Crystal record: Cu2GaAlO4 (Pnnm)

Cu2GaAlO4 was derived from Cu2InAlO4 (Pnnm; itself made from CuInO2 by substitution) by replacing In by Ga.

Method
Structure relaxed by PBE in the program VASP. Also run on that structure: the hybrid HSE06 (VASP) and r2SCAN (VASP). Relaxed separately: the machine-learned potential MACE-MPA-0+D3(BJ).

Computing times, on virtual CPUs of a shared server
Method | k-points | One run
PBE (VASP) | 5×2×8 | 3.6 min on 2 CPUs
r2SCAN (VASP) | 5×2×8 | 4.6 min on 6 CPUs
HSE06 (VASP) | 3×1×5 | 4.7 min on 6 CPUs
MACE-MPA-0+D3(BJ) | n/a | 1.2 s on 1 CPU
One run is the wall time to compute the 16-atom cell from scratch, at fixed geometry with those k-points, plus any analysis of its bands, orbitals and charges, which differs between methods.

Structure
{"space_group": "Pnnm (No. 58)", "abc_angstrom": [5.124, 11.486, 2.949], "angles": [90, 90, 90], "sites": [["O", "4g", 0.3441, 0.5859, 0], ["O", "4g", 0.6781, 0.0872, 0], ["Al", "2a", 0, 0, 0], ["Cu", "4g", 0.6668, 0.2507, 0], ["Ga", "2c", 0, 0.5, 0]]}

Al has 6 O at 1.93 to 1.95 Å; Ga has 6 O at 2.00 to 2.02 Å.

Stability
At 0 K, MACE-MPA-0+D3(BJ) finds no imaginary vibration in a supercell of 64 atoms.

Properties
Band gap (eV): PBE gives 1.32, HSE06 gives 2.79, r2SCAN gives 1.64
Formation energy (eV/atom): PBE gives −1.692, MACE-MPA-0+D3(BJ) gives −1.845
Volume per atom (Å³): PBE gives 10.85, MACE-MPA-0+D3(BJ) gives 10.62
Bulk modulus (GPa): MACE-MPA-0+D3(BJ) gives 160
Harmonic-mean electron mass (m_e): PBE gives 0.535, r2SCAN gives 0.550

In PBE the gap is nearly direct; the valence edge is mainly Cu d.